Relaxed structures from a DFT study of N on O's site in LiNbO3 (R3c)

They can include metastable forms and reference structures, such as a clean host or a free molecule. Learned potentials proposed many of the starting structures, and made any amorphous part.

A periodic cell (Li38NNb38O113, charge +5), relaxed in r2SCAN:
190
Lattice="7.7065 10.3818 4.6279 12.8441 -1.4831 -4.6279 -5.1376 11.8649 -4.6279" pbc="T T T"
O 8.479 8.892 -7.741
O 6.246 10.659 -7.484
O 8.709 12.015 -7.435
Li 10.387 8.901 -7.006
Li 5.043 8.882 -6.933
Nb 10.449 15.095 -6.525
Nb 7.747 9.949 -6.412
Nb 10.268 5.962 -6.28
Nb 2.563 10.353 -6.255
N 8.479 12.263 -6.216
O 9.177 13.164 -5.643
O 9.314 4.563 -5.353
O 6.824 5.746 -5.374
O 11.944 5.779 -5.358
O 9.564 7.48 -5.379
O 1.561 9.025 -5.355
O 11.812 9.033 -5.379
O -0.901 10.221 -5.355
O 4.261 10.17 -5.398
O 9.338 10.225 -5.383
O 1.924 11.931 -5.369
O 12.138 11.932 -5.358
O 6.866 14.407 -5.448
O 11.899 14.623 -5.397
O 11.831 17.912 -5.39
O 12.19 3.006 -5.324
O 4.454 7.479 -5.345
O 6.733 8.878 -5.346
O 4.163 13.437 -5.328
O 9.567 16.294 -5.349
Li 10.304 2.938 -4.657
Li 0.101 11.771 -4.668
Li 7.691 16.357 -4.689
Li 7.704 7.343 -4.561
Li 2.557 7.411 -4.626
Li 12.858 7.473 -4.636
Li 12.759 16.276 -4.62
Li 10.362 11.729 -4.483
Li 4.862 11.792 -4.498
Nb -2.223 13.441 -4.178
Nb 15.33 17.618 -4.074
Nb 10.249 0.009 -3.955
Nb 7.787 4.483 -3.993
Nb 12.854 4.571 -3.974
Nb 0.01 8.909 -3.912
Nb 5.095 8.9 -3.9
Nb 10.295 8.876 -3.939
Nb 2.51 13.339 -3.937
Nb 12.819 13.356 -3.924
Nb 10.248 17.782 -3.932
Nb 7.643 13.505 -3.806
O 5.813 10.516 -3.152
O 8.637 12.018 -3.199
O 5.834 1.579 -3.091
O 10.874 1.573 -3.099
O 13.945 3.167 -3.13
O 6.051 4.333 -3.077
O 3.245 6.018 -3.057
O 8.408 5.999 -3.064
O 8.583 8.73 -3.059
O 10.922 10.44 -3.069
O 0.65 10.482 -3.058
O 16.089 10.463 -3.059
O 0.856 13.197 -3.051
O 11.114 13.171 -3.094
O 3.246 14.898 -3.06
O 13.504 14.911 -3.072
O -1.809 14.964 -3.121
O 6.161 16.419 -3.066
O 16.401 16.42 -3.067
O 0.982 16.45 -3.068
O 11.285 16.455 -3.054
O 3.47 17.62 -3.053
O 10.935 19.333 -3.057
O 8.614 -0.198 -3.048
O 3.572 3.116 -3.038
O 8.703 3.103 -3.011
O 11.277 4.214 -2.981
O 13.545 6.051 -3.049
O 11.256 7.533 -3.045
O 0.993 7.56 -3.04
O 6.121 7.568 -3.028
O -1.684 8.717 -3.043
O 13.719 8.743 -3.039
O 3.438 8.764 -3.035
O 3.528 12.009 -3.036
O 13.819 12.013 -3.035
O -1.634 12.052 -3.033
O 5.986 13.226 -3.047
O 16.311 13.175 -3.047
O 8.461 14.934 -3.022
O 8.588 17.626 -3.041
O 13.752 17.665 -3.043
Li 12.576 2.066 -2.688
Li 5.123 6.015 -2.395
Li 7.688 10.443 -2.371
Li 7.685 1.443 -2.335
Li 0.024 5.942 -2.345
Li 10.312 5.91 -2.268
Li 15.402 6.109 -2.325
Li 2.529 10.41 -2.291
Li 12.823 10.405 -2.309
Li 15.381 14.8 -2.344
Li 0.012 14.857 -2.265
Li 5.13 14.863 -2.269
Li 10.324 14.855 -2.281
Li 7.697 19.314 -2.314
Nb 5.257 3.123 -1.746
Nb 2.602 16.237 -1.665
Nb 10.19 2.942 -1.613
Nb -0.011 2.973 -1.615
Nb 2.58 7.448 -1.605
Nb 17.976 7.4 -1.624
Nb 7.764 7.507 -1.642
Nb 12.831 7.455 -1.587
Nb -0.011 11.889 -1.606
Nb 5.106 11.862 -1.587
Nb 10.26 11.889 -1.621
Nb 15.399 11.861 -1.618
Nb 12.84 16.324 -1.608
Nb 7.688 16.374 -1.567
Nb 5.137 20.799 -1.593
O 4.31 1.574 -0.788
O 6.848 2.811 -0.765
O 6.762 6.044 -0.771
O 1.573 6.078 -0.763
O 4.266 7.254 -0.756
O 9.243 10.527 -0.784
O 6.804 11.702 -0.763
O 1.829 17.823 -0.761
O 4.124 19.416 -0.764
O 1.894 0.094 -0.653
O 1.694 2.756 -0.726
O 4.461 4.514 -0.742
O 9.637 4.491 -0.717
O 11.842 6.071 -0.737
O 9.383 7.246 -0.715
O 14.516 7.228 -0.737
O 17.34 8.932 -0.682
O 1.882 8.983 -0.731
O 7.004 8.964 -0.727
O 12.142 8.985 -0.721
O 4.132 10.502 -0.736
O 14.407 10.511 -0.737
O 19.6 10.498 -0.687
O 1.658 11.705 -0.732
O 11.914 11.7 -0.743
O 17.096 11.653 -0.738
O 4.454 13.418 -0.731
O 9.575 13.425 -0.745
O 14.751 13.412 -0.733
O 1.554 14.961 -0.745
O 6.713 14.969 -0.738
O 11.848 14.965 -0.744
O 4.236 16.143 -0.732
O 9.373 16.162 -0.718
O 6.99 17.893 -0.713
O 1.674 20.574 -0.731
Li 2.53 4.478 -0.191
Li 12.844 13.35 -0.083
Li 7.781 4.455 -0.01
Li 5.116 8.934 0.012
Li 10.259 8.946 0.019
Li 15.405 8.889 -0.004
Li 2.567 13.364 0.019
Li 7.706 13.361 0.008
Li 5.138 17.82 -0.01
Nb 5.329 5.984 0.579
Nb 10.304 5.958 0.735
Nb 2.544 10.407 0.709
Nb 7.69 10.41 0.689
Nb 12.842 10.401 0.71
Nb 5.143 14.834 0.719
Nb 10.269 14.856 0.705
O 3.526 5.939 1.564
O 5.867 7.499 1.562
O 10.962 7.492 1.607
O 13.834 9.044 1.591
O 3.587 9.067 1.58
O 8.714 9.077 1.582
O 6.039 10.225 1.598
O 11.166 10.23 1.597
O 8.383 11.946 1.562
O 6.136 13.471 1.605
O 8.611 14.659 1.603
O 5.828 16.378 1.588
Li 10.259 11.905 2.122
Li 7.768 7.453 2.238
Li 5.12 11.869 2.287
Li 7.71 10.339 4.291

A periodic cell (Li16NNb16O47, charge +4, atomic moments summing to 0.8 μB), relaxed in r2SCAN:
80
Lattice="-5.1376 -8.8986 0 -10.2753 0 0 -5.1376 -2.9662 -9.2559" pbc="T T T"
Li -12.8 -7.441 -9.203
Li -10.226 -2.985 -9.2
Nb -17.733 -10.306 -8.675
Nb -15.371 -6 -8.683
Nb -10.319 -5.841 -8.567
Nb -12.9 -10.372 -8.5
O -17.275 -8.788 -7.665
O -12.306 -8.777 -7.681
O -9.219 -7.212 -7.705
O -14.654 -4.384 -7.703
O -9.625 -4.342 -7.657
O -14.555 -10.568 -7.622
O -14.496 -7.245 -7.592
O -11.913 -6.163 -7.591
O -6.787 -5.921 -7.572
O -11.893 -2.826 -7.633
O -9.303 -10.358 -7.468
O -6.664 -2.695 -7.456
Li -10.558 -8.394 -7.25
Li -12.75 -4.492 -6.912
Li -7.802 -4.266 -6.92
Li -15.431 -8.927 -6.836
Nb -7.614 -7.184 -6.431
N -9.734 -9.955 -6.264
Nb -5.07 -3.291 -6.341
Nb -12.94 -7.435 -6.171
Nb -10.342 -2.968 -6.19
O -8.899 -9.16 -5.555
O -11.184 -7.756 -5.362
O -16.133 -10.34 -5.291
O -13.905 -8.795 -5.307
O -16.397 -7.631 -5.334
O -8.449 -5.961 -5.267
O -13.567 -5.899 -5.296
O -6.144 -4.377 -5.284
O -11.327 -4.343 -5.331
O -13.777 -3.189 -5.295
O -8.64 -3.206 -5.332
Li -10.345 -5.922 -4.752
Li -5.157 -5.984 -4.495
Li -12.825 -1.61 -4.514
Li -8.057 -1.549 -4.459
Nb -15.524 -8.866 -3.892
Nb -12.876 -4.468 -3.863
Nb -7.728 -4.446 -3.882
Nb -10.298 -8.76 -3.797
O -7.075 -2.868 -3.064
O -4.23 -1.343 -3.087
O -11.985 -9.061 -3.025
O -6.92 -9.075 -3.031
O -14.818 -7.347 -3.012
O -9.533 -7.321 -2.985
O -11.855 -5.843 -3.003
O -6.768 -5.787 -2.964
O -4.265 -4.654 -2.981
O -9.436 -4.573 -2.973
O -12.209 -2.907 -3.007
O -9.317 -1.306 -2.989
Li -10.338 -2.857 -2.457
Li -12.941 -7.365 -2.378
Li -5.167 -2.969 -2.336
Li -7.68 -7.407 -2.215
Nb -5.188 -5.926 -1.553
Nb -10.243 -5.812 -1.64
Nb -2.621 -1.471 -1.59
Nb -7.747 -1.426 -1.589
O -3.629 -2.828 -0.753
O -8.394 -8.833 -0.662
O -11.206 -7.315 -0.727
O -6.17 -7.292 -0.658
O -13.768 -6.167 -0.679
O -8.655 -6.094 -0.683
O -5.84 -4.399 -0.658
O -8.719 -2.863 -0.696
O -11.213 -1.661 -0.707
O -6.077 -1.638 -0.707
O -13.551 -8.836 -0.639
O -11.067 -4.399 -0.632
Li -15.464 -8.904 -0.219
Li -2.744 -4.447 -0.141

A periodic cell (Li16NNb16O47, charge +4, atomic moments summing to 0.8 μB), relaxed in r2SCAN:
80
Lattice="-5.1376 -8.8986 0 -10.2753 0 0 -5.1376 -2.9662 -9.2559" pbc="T T T"
Li -10.228 -2.986 -9.24
Nb -15.477 -6.051 -8.663
Nb -17.912 -10.364 -8.636
Nb -10.293 -5.888 -8.579
Nb -12.843 -10.389 -8.534
O -14.524 -10.581 -7.663
O -12.166 -8.853 -7.695
O -17.265 -8.819 -7.684
O -14.407 -7.292 -7.72
O -9.21 -7.231 -7.717
O -14.549 -4.458 -7.741
O -9.649 -4.35 -7.688
O -11.922 -2.821 -7.664
O -9.391 -10.427 -7.613
O -11.912 -6.168 -7.644
O -6.728 -6.022 -7.572
O -6.69 -2.823 -7.542
Li -10.295 -8.71 -7.111
Li -7.807 -4.423 -7.092
Li -15.364 -8.928 -6.951
Li -12.678 -4.548 -6.906
Nb -4.851 -3.074 -6.697
Nb -7.698 -7.533 -6.309
Nb -12.896 -7.44 -6.267
Nb -10.31 -2.933 -6.232
O -16.151 -10.306 -5.364
O -13.922 -8.781 -5.409
O -8.77 -8.815 -5.392
O -11.198 -7.811 -5.388
O -13.507 -5.903 -5.36
O -8.446 -5.89 -5.401
O -11.309 -4.329 -5.391
O -13.769 -3.151 -5.383
O -16.359 -7.547 -5.329
O -8.662 -3.169 -5.304
O -6.094 -3.791 -5.092
Li -10.493 -6.001 -4.819
Li -13.109 -10.322 -4.615
Li -2.606 -1.513 -4.612
Li -15.328 -5.997 -4.511
N -6.143 -2.625 -4.365
Nb -7.961 -4.68 -4.026
Nb -15.462 -8.876 -3.945
Nb -10.205 -8.795 -3.856
Nb -12.838 -4.43 -3.925
O -6.888 -2.918 -3.268
O -11.923 -9.124 -3.096
O -11.833 -5.825 -3.069
O -6.761 -5.766 -3.078
O -4.248 -4.651 -3.063
O -9.251 -1.322 -3.069
O -4.118 -1.327 -3.052
O -6.814 -9.068 -3.005
O -14.777 -7.353 -3.039
O -9.536 -7.298 -3.022
O -9.456 -4.569 -2.962
O -12.167 -2.905 -3.045
Li -12.892 -7.383 -2.463
Li -10.283 -2.861 -2.38
Li -7.659 -7.419 -2.233
Li -5.004 -2.974 -2.242
Nb -10.309 -5.931 -1.596
Nb -5.162 -5.886 -1.617
Nb -2.579 -1.477 -1.614
Nb -7.721 -1.421 -1.606
O -6.188 -7.256 -0.754
O -5.839 -4.358 -0.752
O -8.677 -2.858 -0.83
O -3.581 -2.839 -0.759
O -6.039 -1.654 -0.761
O -13.559 -8.834 -0.706
O -8.366 -8.848 -0.692
O -11.284 -7.337 -0.734
O -13.774 -6.126 -0.723
O -8.675 -6.12 -0.696
O -11.059 -4.417 -0.683
O -11.152 -1.682 -0.738
Li -15.469 -8.869 -0.609
Li -2.707 -4.448 -0.074
Li -7.699 -4.446 -0.018

A periodic cell (Li16NNb16O47, charge +4, atomic moments summing to 0.8 μB), relaxed in r2SCAN:
80
Lattice="-5.1376 -8.8986 0 -10.2753 0 0 -5.1376 -2.9662 -9.2559" pbc="T T T"
Li -7.774 -7.444 -9.175
Li -10.356 -3.013 -9.22
Nb -12.941 -10.617 -8.662
Nb -17.89 -10.38 -8.567
Nb -15.538 -5.944 -8.649
Nb -10.253 -5.898 -8.499
Li -10.128 -8.936 -8.111
O -9.37 -10.655 -7.74
O -14.458 -7.342 -7.674
O -9.244 -7.286 -7.654
O -11.821 -2.859 -7.667
O -14.533 -10.549 -7.631
O -17.331 -8.848 -7.605
O -6.781 -6.101 -7.595
O -14.584 -4.521 -7.578
O -9.594 -4.389 -7.605
O -6.716 -2.867 -7.641
O -11.903 -6.254 -7.535
O -12.04 -9.087 -7.348
Li -12.648 -4.485 -6.959
Li -15.488 -8.938 -6.889
Li -7.732 -4.458 -6.848
Nb -4.97 -3.161 -6.473
Nb -13.143 -7.325 -6.316
N -11.35 -9.441 -6.227
Nb -7.775 -7.443 -6.168
Nb -10.285 -2.907 -6.2
O -11.266 -8.274 -5.511
O -11.337 -4.292 -5.352
O -6.147 -4.196 -5.355
O -16.128 -10.302 -5.311
O -13.913 -8.756 -5.338
O -16.358 -7.577 -5.297
O -13.575 -5.859 -5.284
O -8.402 -5.864 -5.32
O -13.805 -3.072 -5.277
O -8.641 -3.12 -5.282
O -8.742 -8.804 -5.236
Li -17.979 -10.376 -4.671
Li -5.226 -5.887 -4.61
Li -13.028 -10.318 -4.504
Li -10.189 -5.635 -4.523
Nb -15.451 -8.856 -3.884
Nb -12.817 -4.445 -3.885
Nb -7.656 -4.389 -3.927
Nb -10.124 -8.83 -3.734
O -11.877 -9.107 -3.068
O -11.806 -5.809 -3.057
O -6.688 -5.773 -3.05
O -6.84 -9.071 -2.967
O -14.73 -7.349 -2.981
O -9.348 -4.638 -2.985
O -4.22 -4.595 -2.996
O -12.105 -2.906 -2.972
O -7.007 -2.868 -3.02
O -4.16 -1.432 -2.993
O -9.275 -1.313 -3.02
O -9.497 -7.307 -2.927
Li -7.588 -7.364 -2.358
Li -10.17 -2.941 -2.445
Li -12.81 -7.447 -2.329
Li -5.165 -2.972 -2.251
Nb -5.125 -5.885 -1.651
Nb -10.216 -5.87 -1.55
Nb -2.535 -1.577 -1.636
Nb -7.705 -1.471 -1.589
O -13.474 -8.795 -0.765
O -8.465 -8.891 -0.709
O -11.26 -7.252 -0.73
O -6.19 -7.195 -0.654
O -11.029 -4.352 -0.691
O -8.734 -2.819 -0.723
O -3.543 -2.84 -0.675
O -13.827 -6.093 -0.597
O -8.618 -6.045 -0.562
O -5.804 -4.407 -0.647
O -6.053 -1.702 -0.65
O -11.171 -1.575 -0.617
Li -15.347 -8.753 -0.233
Li -7.69 -4.356 -0.201

A periodic cell (Li16NNb16O47, charge +5), relaxed in HSE06:
80
Lattice="-5.1376 -8.8986 0 -10.2753 0 0 -5.1376 -2.9662 -9.2559" pbc="T T T"
Li -7.783 -7.473 -9.196
Li -10.375 -3.039 -9.235
Nb -12.923 -10.684 -8.708
Nb -15.594 -5.944 -8.692
Nb -17.901 -10.391 -8.551
Nb -10.281 -5.926 -8.469
Li -10.012 -8.954 -8.256
O -9.332 -10.7 -7.719
O -14.51 -7.309 -7.67
O -11.781 -2.796 -7.661
O -14.437 -10.586 -7.61
O -17.403 -8.877 -7.594
O -9.259 -7.267 -7.636
O -6.762 -6.136 -7.607
O -14.606 -4.569 -7.588
O -9.662 -4.436 -7.586
O -6.68 -2.816 -7.637
O -11.892 -6.291 -7.471
O -12.06 -9.035 -7.278
Li -12.61 -4.441 -6.981
Li -15.509 -8.972 -6.931
Li -7.734 -4.458 -6.86
Nb -4.955 -3.237 -6.494
N -11.321 -9.279 -6.303
Nb -13.258 -7.228 -6.338
Nb -7.783 -7.436 -6.158
Nb -10.268 -2.901 -6.2
O -11.302 -8.329 -5.513
O -6.157 -4.163 -5.365
O -16.044 -10.302 -5.315
O -13.877 -8.649 -5.316
O -16.416 -7.621 -5.287
O -8.357 -5.886 -5.316
O -13.621 -5.805 -5.277
O -11.349 -4.214 -5.336
O -8.673 -3.162 -5.269
O -13.847 -3.085 -5.29
O -8.789 -8.746 -5.205
Li -17.964 -10.383 -4.764
Li -5.274 -5.887 -4.605
Li -13.106 -10.325 -4.457
Li -10.174 -5.565 -4.531
Nb -15.468 -8.855 -3.87
Nb -12.823 -4.451 -3.887
Nb -7.652 -4.377 -3.923
Nb -10.07 -8.856 -3.667
O -11.809 -9.135 -3.091
O -11.795 -5.757 -3.086
O -6.795 -9.1 -2.951
O -14.798 -7.353 -2.966
O -6.662 -5.709 -3.04
O -9.295 -4.673 -2.978
O -12.142 -2.919 -2.963
O -7.058 -2.879 -3.014
O -9.264 -1.252 -3.012
O -9.516 -7.336 -2.87
O -4.166 -4.614 -2.946
O -4.13 -1.413 -2.928
Li -10.146 -2.948 -2.506
Li -12.813 -7.451 -2.356
Li -7.564 -7.344 -2.404
Li -5.18 -2.982 -2.251
Nb -5.12 -5.876 -1.659
Nb -2.53 -1.642 -1.638
Nb -7.705 -1.491 -1.57
Nb -10.205 -5.892 -1.536
O -13.41 -8.823 -0.756
O -8.42 -8.931 -0.689
O -11.276 -7.189 -0.715
O -10.982 -4.361 -0.693
O -8.737 -2.781 -0.726
O -6.201 -7.138 -0.624
O -13.87 -6.144 -0.59
O -8.658 -6.087 -0.553
O -5.761 -4.436 -0.62
O -3.535 -2.796 -0.633
O -6.092 -1.76 -0.63
O -11.191 -1.599 -0.619
Li -15.326 -8.74 -0.289
Li -7.694 -4.375 -0.311

A periodic cell (Li16NNb16O47, charge +4, net moment 1 μB), relaxed in HSE06:
80
Lattice="-5.1376 -8.8986 0 -10.2753 0 0 -5.1376 -2.9662 -9.2559" pbc="T T T"
Li -7.783 -7.435 -9.234
Li -10.41 -3.052 -9.22
Nb -13.154 -10.365 -8.931
Nb -15.417 -6.063 -8.561
Nb -10.238 -5.943 -8.555
Nb -17.964 -10.369 -8.538
O -14.516 -10.589 -7.688
O -14.359 -7.282 -7.657
O -9.19 -7.227 -7.685
O -11.875 -6.379 -7.653
O -11.847 -2.803 -7.676
O -9.351 -10.633 -7.642
O -17.358 -8.866 -7.63
O -6.708 -6.128 -7.586
O -14.645 -4.472 -7.616
O -9.699 -4.432 -7.64
O -6.82 -2.627 -7.466
O -12.017 -9.383 -7.303
Li -10.053 -8.828 -7.053
Li -12.608 -4.567 -7.078
Li -15.418 -8.912 -6.901
Li -7.784 -4.485 -6.863
N -11.777 -10.518 -6.61
Nb -4.896 -3.201 -6.389
Nb -7.706 -7.405 -6.207
Nb -10.305 -2.935 -6.214
Nb -12.844 -7.382 -6.127
O -8.82 -8.735 -5.363
O -11.33 -4.277 -5.367
O -16.07 -10.335 -5.331
O -13.879 -8.719 -5.334
O -11.215 -7.687 -5.257
O -16.382 -7.641 -5.298
O -13.477 -5.893 -5.295
O -8.314 -5.879 -5.34
O -6.102 -4.137 -5.349
O -8.687 -3.197 -5.328
O -13.748 -3.105 -5.249
Li -10.248 -5.83 -4.777
Li -7.717 -10.283 -4.655
Li -5.174 -5.933 -4.576
Li -7.88 -1.484 -4.562
Nb -15.413 -8.884 -3.9
Nb -12.837 -4.415 -3.904
Nb -7.705 -4.402 -3.903
Nb -10.171 -8.736 -3.783
O -11.851 -9.135 -3.069
O -6.662 -5.709 -3.065
O -4.135 -1.302 -3.075
O -6.786 -9.137 -3.007
O -14.812 -7.375 -2.998
O -11.818 -5.775 -3.018
O -4.152 -4.666 -3.016
O -9.334 -4.646 -3.008
O -12.149 -2.944 -2.953
O -7.071 -2.885 -3.042
O -9.261 -1.289 -3.031
O -9.503 -7.315 -2.887
Li -7.539 -7.379 -2.605
Li -10.162 -2.925 -2.386
Li -5.143 -2.943 -2.357
Li -12.901 -7.45 -2.341
Nb -10.403 -5.861 -1.664
Nb -5.146 -5.919 -1.582
Nb -2.503 -1.573 -1.636
Nb -7.695 -1.455 -1.609
O -13.432 -8.806 -0.759
O -8.442 -8.867 -0.71
O -11.239 -7.192 -0.7
O -6.224 -7.22 -0.714
O -13.806 -6.153 -0.683
O -10.965 -4.361 -0.686
O -5.774 -4.404 -0.727
O -3.582 -2.784 -0.73
O -8.769 -2.735 -0.73
O -6.11 -1.734 -0.667
O -8.658 -5.951 -0.639
O -11.262 -1.62 -0.605
Li -15.358 -8.82 -0.279
Li -7.669 -4.233 -0.138

A periodic cell (Li16NNb16O47, charge +3, net moment 2 μB), relaxed in HSE06:
80
Lattice="-5.1376 -8.8986 0 -10.2753 0 0 -5.1376 -2.9662 -9.2559" pbc="T T T"
Nb -12.931 -10.723 -8.738
Nb -17.939 -10.369 -8.564
Nb -15.405 -6.08 -8.584
Nb -10.254 -5.93 -8.554
O -6.692 -2.981 -7.814
O -9.333 -10.659 -7.706
O -14.341 -7.29 -7.663
O -9.185 -7.214 -7.708
O -11.805 -2.79 -7.689
O -14.421 -10.603 -7.619
O -17.363 -8.878 -7.621
O -11.885 -6.348 -7.634
O -6.704 -6.157 -7.606
O -14.626 -4.498 -7.648
O -9.691 -4.433 -7.639
Li -9.871 -8.883 -7.148
Li -12.657 -4.483 -7.053
O -11.867 -9.371 -6.991
Li -15.363 -8.928 -6.923
Li -7.745 -4.479 -6.921
Nb -5.011 -3.218 -6.468
Nb -7.7 -7.372 -6.211
Nb -10.302 -2.925 -6.207
N -11.427 -10.061 -6.056
Nb -12.862 -7.298 -6.092
O -8.834 -8.706 -5.403
O -11.356 -4.25 -5.373
O -6.165 -4.19 -5.378
O -16.065 -10.313 -5.334
O -13.879 -8.66 -5.314
O -16.389 -7.618 -5.286
O -8.342 -5.871 -5.341
O -13.561 -5.827 -5.294
O -8.692 -3.188 -5.307
O -13.863 -3.101 -5.316
O -11.262 -7.503 -5.175
Li -7.775 -10.331 -4.736
Li -10.275 -5.791 -4.658
Li -5.207 -5.898 -4.561
Li -7.921 -1.469 -4.511
Nb -15.436 -8.86 -3.883
Nb -12.842 -4.458 -3.888
Nb -7.704 -4.41 -3.913
Nb -10.206 -8.747 -3.841
O -11.865 -9.14 -3.076
O -7.076 -2.888 -3.052
O -4.149 -1.292 -3.115
O -6.792 -9.082 -2.986
O -14.804 -7.358 -2.983
O -11.837 -5.708 -3.003
O -6.679 -5.719 -3.049
O -9.327 -4.676 -2.988
O -4.191 -4.641 -2.996
O -12.163 -2.9 -3.032
O -9.279 -1.286 -3.034
O -9.534 -7.341 -2.916
Li -7.591 -7.363 -2.441
Li -10.198 -2.949 -2.381
Li -5.151 -2.931 -2.378
Li -12.838 -7.406 -2.325
Nb -2.508 -1.608 -1.691
Nb -5.135 -5.899 -1.582
Nb -7.707 -1.465 -1.61
Nb -10.203 -5.922 -1.547
O -13.452 -8.832 -0.76
O -3.595 -2.788 -0.751
O -8.468 -8.914 -0.743
O -11.268 -7.221 -0.727
O -6.21 -7.189 -0.669
O -13.803 -6.133 -0.679
O -10.931 -4.401 -0.675
O -5.793 -4.404 -0.708
O -8.74 -2.78 -0.741
O -11.241 -1.705 -0.702
O -6.107 -1.724 -0.679
O -8.638 -6.099 -0.573
Li -15.382 -8.857 -0.189
Li -7.691 -4.339 -0.11
Li -2.62 -4.457 -0.001
Li -5.27 -0.062 -0.011

A periodic cell (Li16NNb16O47, charge +2, net moment 1 μB), relaxed in HSE06:
80
Lattice="-5.1376 -8.8986 0 -10.2753 0 0 -5.1376 -2.9662 -9.2559" pbc="T T T"
Nb -12.884 -10.671 -8.662
Nb -17.932 -10.367 -8.566
Nb -15.387 -6.029 -8.568
Nb -10.257 -5.932 -8.561
O -6.721 -3.002 -7.789
O -9.31 -10.653 -7.736
O -14.339 -7.286 -7.674
O -9.198 -7.219 -7.713
O -11.892 -6.351 -7.669
O -14.711 -4.437 -7.677
O -11.805 -2.794 -7.686
O -14.428 -10.583 -7.622
O -17.343 -8.868 -7.637
O -6.715 -6.162 -7.636
O -9.69 -4.429 -7.647
Li -9.909 -8.891 -7.125
Li -12.74 -4.463 -7.019
O -11.839 -9.443 -6.872
Li -15.378 -8.912 -6.93
Li -7.751 -4.498 -6.923
Nb -5.075 -3.117 -6.384
Nb -7.689 -7.38 -6.221
Nb -10.304 -2.934 -6.21
Nb -12.846 -7.343 -6.125
N -11.206 -10.109 -5.901
O -8.783 -8.702 -5.412
O -8.334 -5.864 -5.355
O -11.343 -4.252 -5.364
O -16.067 -10.317 -5.339
O -13.896 -8.661 -5.307
O -16.372 -7.609 -5.299
O -13.531 -5.843 -5.323
O -6.159 -4.213 -5.347
O -8.686 -3.185 -5.318
O -13.851 -3.103 -5.317
O -11.251 -7.46 -5.209
Li -7.761 -10.329 -4.703
Li -13.013 -10.355 -4.564
Li -5.182 -5.902 -4.575
Li -10.263 -5.826 -4.624
Nb -15.436 -8.867 -3.889
Nb -10.283 -8.815 -3.929
Nb -12.85 -4.458 -3.899
Nb -7.707 -4.424 -3.909
O -11.915 -9.134 -3.075
O -7.077 -2.898 -3.051
O -4.18 -1.293 -3.125
O -6.81 -9.082 -3.009
O -14.811 -7.363 -2.981
O -9.619 -7.361 -2.989
O -11.855 -5.704 -2.998
O -6.702 -5.737 -3.03
O -9.337 -4.675 -3.009
O -4.208 -4.653 -3.02
O -12.197 -2.896 -3.038
O -9.294 -1.296 -3.039
Li -7.673 -7.387 -2.413
Li -10.231 -2.964 -2.351
Li -5.152 -2.943 -2.366
Li -12.838 -7.4 -2.323
Nb -2.526 -1.569 -1.685
Nb -10.205 -5.938 -1.566
Nb -5.13 -5.908 -1.584
Nb -7.705 -1.457 -1.618
O -13.455 -8.829 -0.765
O -3.601 -2.775 -0.757
O -8.407 -8.878 -0.723
O -11.263 -7.237 -0.733
O -13.786 -6.12 -0.699
O -10.897 -4.404 -0.693
O -5.786 -4.394 -0.731
O -8.737 -2.772 -0.744
O -11.247 -1.713 -0.724
O -6.105 -1.712 -0.692
O -6.173 -7.177 -0.623
O -8.624 -6.108 -0.613
Li -15.36 -8.888 -0.099
Li -7.7 -4.336 -0.145
Li -2.58 -4.442 -0.009
Li -5.224 -0.045 -0.017

A periodic cell (Li16NNb16O47, charge +1), relaxed in HSE06:
80
Lattice="-5.1376 -8.8986 0 -10.2753 0 0 -5.1376 -2.9662 -9.2559" pbc="T T T"
Nb -12.855 -10.589 -8.594
Nb -17.93 -10.371 -8.577
Nb -10.254 -5.945 -8.554
Nb -15.37 -5.959 -8.532
O -9.304 -10.673 -7.768
O -6.751 -2.997 -7.78
O -14.336 -7.274 -7.673
O -9.22 -7.242 -7.702
O -11.898 -6.328 -7.68
O -6.73 -6.174 -7.656
O -11.816 -2.804 -7.69
O -14.454 -10.595 -7.64
O -17.336 -8.873 -7.644
O -14.77 -4.41 -7.642
O -9.684 -4.438 -7.646
O -11.871 -9.404 -6.984
Li -9.976 -8.945 -7.05
Li -12.814 -4.432 -6.982
Li -15.387 -8.901 -6.942
Li -7.736 -4.51 -6.919
Nb -5.162 -2.964 -6.305
Nb -12.837 -7.369 -6.152
Nb -7.684 -7.392 -6.226
Nb -10.311 -2.944 -6.215
N -11.224 -10.155 -5.904
O -8.739 -8.71 -5.392
O -8.343 -5.884 -5.361
O -11.357 -4.252 -5.366
O -16.07 -10.323 -5.346
O -13.894 -8.674 -5.317
O -16.357 -7.61 -5.311
O -13.51 -5.867 -5.328
O -6.18 -4.259 -5.336
O -8.703 -3.2 -5.32
O -13.886 -3.094 -5.284
O -11.232 -7.476 -5.236
Li -12.931 -10.377 -4.659
Li -7.754 -10.34 -4.671
Li -5.169 -5.893 -4.617
Li -10.264 -5.835 -4.61
Nb -10.283 -8.824 -3.952
Nb -15.42 -8.878 -3.898
Nb -12.858 -4.439 -3.901
Nb -7.672 -4.44 -3.926
O -11.914 -9.131 -3.081
O -4.185 -1.29 -3.111
O -6.799 -9.093 -3.016
O -14.798 -7.375 -2.988
O -9.63 -7.376 -3.002
O -6.704 -5.759 -3.019
O -11.853 -5.696 -3.003
O -9.327 -4.69 -3.019
O -4.217 -4.662 -3.025
O -12.212 -2.895 -3.03
O -7.067 -2.914 -3.047
O -9.29 -1.308 -3.046
Li -7.68 -7.404 -2.368
Li -5.14 -2.946 -2.35
Li -12.821 -7.394 -2.329
Li -10.238 -2.975 -2.34
Nb -2.537 -1.527 -1.653
Nb -10.206 -5.908 -1.568
Nb -5.128 -5.919 -1.587
Nb -7.695 -1.455 -1.635
O -13.449 -8.831 -0.781
O -3.596 -2.773 -0.75
O -8.364 -8.855 -0.71
O -11.255 -7.235 -0.743
O -13.775 -6.118 -0.711
O -10.883 -4.401 -0.698
O -5.786 -4.4 -0.733
O -8.736 -2.756 -0.737
O -11.243 -1.708 -0.715
O -6.097 -1.711 -0.703
O -6.155 -7.193 -0.638
O -8.613 -6.103 -0.612
Li -7.71 -4.321 -0.154
Li -15.353 -8.89 -0.055
Li -12.829 -4.437 -0.006
Li -5.185 -0.028 -0.022
